Monoclinic Ru4Ir3RhCo2 from first principles

This crystal was built from Ru2Rh2Co (Immm; itself made from Rh by substitution) by replacing 75% of the Rh by Ir in an ordered pattern.

Method
PBEsol: plane-wave DFT (Quantum ESPRESSO), gave the structure
PET-OMat-S: machine-learned potential, relaxed for itself

Computing times, on virtual CPUs of a shared Intel Xeon server
Method | k-points | One run
PBEsol (Quantum ESPRESSO) | 7×7×7 | 22 min on 16 CPUs
PET-OMat-S | n/a | under 1 s on 1 CPU
PBEsol+DMFT (w2dynamics) | 8×8×8 | not given
One run is the wall time to compute the 10-atom cell from scratch, at fixed geometry with those k-points, plus any analysis of its bands, orbitals and charges, which differs between methods. DMFT's k-points and times are for primitive cells, which can have fewer atoms, and one run covers its bands and all the iterations of its loop.

The density of states is a broadened average over interpolated bands, and can be 20% or more from the value at the Fermi level itself. The spins were started parallel, and another order may lie lower.

Structure
The crystal is monoclinic (C2). Its primitive cell in POSCAR format:
Ru4Ir3RhCo2
1.0
2.6541 3.7197 0
2.6537 -3.7194 0
-1.3271 -1.8598 -6.575
Co Ru Ir Rh
2 4 3 1
Direct
0.9994 0 0.9987
0.4994 0.5 0.9987
0.405 0 0.81
0.9053 0.5 0.8106
0.0956 0.5 0.1913
0.5958 0 0.1917
0.1939 0 0.3878
0.6941 0.5 0.3882
0.8063 0 0.6126
0.3053 0.5 0.6105

Properties
Property | PBEsol | PET-OMat-S
Formation energy (eV/atom) | 0.049 | 0.049
Spin moment per atom (μB) | 0.14 | n/a
Volume per atom (Å³) | 12.98 | 13.45
Bulk modulus (GPa) | n/a | 269
Density of states within 0.4 eV of E_F (states/eV per atom) | 1.09 | n/a

It has no band gap in PBEsol, and the states at the Fermi level are mainly Ru d, Co d and Ir d. Dynamical mean-field theory (PBEsol+DMFT in w2dynamics; U = 7.3 eV and J = 0.88 eV on Co d; U = 4.5 eV and J = 0.67 eV on Rh d; U = 4.7 eV and J = 0.62 eV on Ru d) describes the paramagnet at 600 K. Such results depend on U and J. The paramagnet is a Fermi liquid. It has a mass enhancement of 1.4 and no large unscreened d moment.

Stability
At 0 K, PET-OMat-S finds no imaginary vibration in a supercell of 80 atoms. In PBEsol it is unstable against its elements.